Computed properties of W5Mo4Fe (P4/mmm)

This crystal was built from Nb5Mo4Fe (P4/mmm) by replacing Nb by W.

How was it computed?
The geometry is from PBEsol (GPAW, 550 eV cutoff) under symmetry constraints. Single-point runs followed with MS-PBEl (VASP). Values from the machine-learned potential SevenNet-l3i5 and r2SCAN (VASP) follow a separate relaxation.

Computing times, on virtual CPUs of a shared Intel Xeon server
Method | k-points | One run
PBEsol (GPAW) | 10×10×2 | 4.6 min on 8 CPUs
r2SCAN (VASP) | 10×10×2 | not given
MS-PBEl (VASP) | 10×10×2 | not given
SevenNet-l3i5 | n/a | under 1 s on 1 CPU
PBEsol+DMFT (w2dynamics) | 12×12×2 | not given
One run is the wall time to compute the 10-atom cell from scratch, at fixed geometry with those k-points, plus any analysis of its bands, orbitals and charges, which differs between methods. DMFT's k-points and times are for primitive cells, which can have fewer atoms, and one run covers its bands and all the iterations of its loop.

MS-PBEl is a meta-GGA “made simple”, meant for molecules on metals. The density of states is a broadened average over interpolated bands, and can be 20% or more from the value at the Fermi level itself. The spins were started parallel, and another order may lie lower.

Where are the atoms?
data_W5Mo4Fe
_symmetry_space_group_name_H-M 'P4/mmm'
_symmetry_Int_Tables_number 123
_cell_length_a 3.133
_cell_length_b 3.133
_cell_length_c 15.379
_cell_angle_alpha 90
_cell_angle_beta 90
_cell_angle_gamma 90
loop_
_atom_site_label
_atom_site_fract_x
_atom_site_fract_y
_atom_site_fract_z
Fe1 0.5 0.5 0.5
W1 0 0 0
W2 0 0 0.2047
W3 0 0 0.4073
Mo1 0.5 0.5 0.1024
Mo2 0.5 0.5 0.307

What does the calculation predict?
Property | PBEsol | SevenNet-l3i5 | r2SCAN | MS-PBEl
Formation energy (eV/atom) | 0.043 | −0.015 | 0.060 | n/a
Spin moment per atom (μB) | 0.22 | n/a | 0.24 | 0.21
Volume per atom (Å³) | 15.09 | 15.48 | 15.44 | n/a
Bulk modulus (GPa) | n/a | 263 | n/a | n/a
Density of states at E_F (states/eV per atom) | 0.60 | n/a | 0.49 | 0.49

It has no band gap in PBEsol, and the states at the Fermi level are mainly Mo d and W d. Dynamical mean-field theory (PBEsol+DMFT in w2dynamics; U = 6.6 eV and J = 0.82 eV on Fe d; U = 3.2 eV and J = 0.53 eV on Mo d) describes the paramagnet at 600 K. Such results depend on U and J. The paramagnet is a bad metal, in which d electrons of Fe scatter too strongly to form quasiparticles, so it has no mass enhancement. It has unscreened d moments of up to 1.6 μB.

What is known of its stability?
At 0 K, SevenNet-l3i5 finds it unstable, with imaginary vibration at the zone centre (down to 28i cm⁻¹). In PBEsol it is unstable against its elements.